Relaxed structures: GaNbO4

In GaNbO4, a fraction x of the Ga atoms was replaced by Al. Every composition used one cell of 12 atoms with 2 of these sites, and the atoms and the lattice relaxed.

AlGaNb2O8 (Cm), relaxed in HSE06 (VASP):
{"group": "Cm", "cell": {"a": 12.296, "b": 3.774, "c": 6.533, "beta": 107.75}, "sites": [["Al", "2a", 0.1945, 0, 0.3179], ["Ga", "2a", 0.2958, 0.5, 0.6814], ["Nb", "2a", 0.0996, 0, 0.7371], ["Nb", "2a", 0.3913, 0.5, 0.2696], ["O", "2a", 0.0507, 0, 0.36], ["O", "2a", 0.1314, 0.5, 0.706], ["O", "2a", 0.1351, 0, 0.0228], ["O", "2a", 0.2314, 0.5, 0.3501], ["O", "2a", 0.2516, 0, 0.6375], ["O", "2a", 0.3522, 0, 0.2993], ["O", "2a", 0.3564, 0.5, 0.9843], ["O", "2a", 0.4407, 0.5, 0.6341]]}

AlGaNb2O8 (Cm), relaxed in PBEsol (VASP):
{"group": "Cm", "cell": {"a": 12.334, "b": 3.781, "c": 6.542, "beta": 107.82}, "sites": [["Al", "2a", 0.1947, 0, 0.3184], ["Ga", "2a", 0.2959, 0.5, 0.6816], ["Nb", "2a", 0.0997, 0, 0.7356], ["Nb", "2a", 0.3912, 0.5, 0.2711], ["O", "2a", 0.051, 0, 0.361], ["O", "2a", 0.1316, 0.5, 0.7048], ["O", "2a", 0.1351, 0, 0.0233], ["O", "2a", 0.2308, 0.5, 0.35], ["O", "2a", 0.2522, 0, 0.6375], ["O", "2a", 0.3518, 0, 0.3], ["O", "2a", 0.3564, 0.5, 0.9838], ["O", "2a", 0.4403, 0.5, 0.633]]}
